Computed properties of YCuTe2O8 (P-1)

YCuTe2O8 was derived from YCuW2O8 (P-1) by replacing W by Te.

PBEsol: plane-wave DFT (our DFT code), gave the structure
MACE-MPA-0: machine-learned potential, relaxed for itself
r2SCAN: meta-GGA DFT (our DFT code), relaxed for itself

Computing times, on virtual CPUs of a shared AMD EPYC server
Method | k-points | One run
PBEsol (our DFT code) | 7×6×5 | 1.7 min on 1 CPU
r2SCAN (our DFT code) | 7×6×5 | 89 s on 1 CPU
HSE06 (VASP) | 4×3×3 | not given
MACE-MPA-0 | n/a | under 1 s on 1 CPU
One run is the wall time to compute the 12-atom cell from scratch, at fixed geometry with those k-points, plus any analysis of its bands, orbitals and charges, which differs between methods.

The density of states is a broadened average over interpolated bands, and can be 20% or more from the value at the Fermi level itself. A review of the runs doubts the highest phonon at Γ from r2SCAN (our DFT code) and MACE-MPA-0, as this method may have relaxed the cell to another structure than the given one.

Property | Method and value
Formation energy (eV/atom) | PBEsol gives −1.435, r2SCAN gives −1.522
Volume per atom (Å³) | PBEsol gives 12.30, MACE-MPA-0 gives 13.52, r2SCAN gives 12.86
Bulk modulus (GPa) | PBEsol gives 80, MACE-MPA-0 gives 88, r2SCAN gives 93
Density of states within 0.4 eV of E_F (states/eV per atom) | PBEsol gives 0.23, r2SCAN gives 0.20
Shear modulus (GPa) | PBEsol gives 40, MACE-MPA-0 gives 43, r2SCAN gives 48
Debye temperature from elasticity (K) | PBEsol gives 370, MACE-MPA-0 gives 391, r2SCAN gives 410
Highest phonon at Γ (cm⁻¹) | PBEsol gives 685, MACE-MPA-0 gives 738, r2SCAN gives 775

It has no band gap in PBEsol, and the states at the Fermi level are mainly Cu d and O p. The hybrid HSE06 in our DFT code has no result, as it relaxes the crystal to another structure.

At 0 K, PBEsol finds it unstable, with imaginary vibration at the zone centre (down to 94i cm⁻¹).

Triclinic, P-1 (No. 2), with a = 5.073 Å, b = 5.613 Å, c = 6.112 Å, α = 66.3°, β = 68.2°, γ = 84.6°
O 2i (0.730, 0.260, 0.212), 2i (0.355, 0.308, 0.684), 2i (0.165, 0.524, 0.278), 2i (0.203, 0.001, 0.271)
Cu 1e (1/2, 1/2, 0)
Y 1a (0, 0, 0)
Te 2i (0.230, 0.677, 0.520)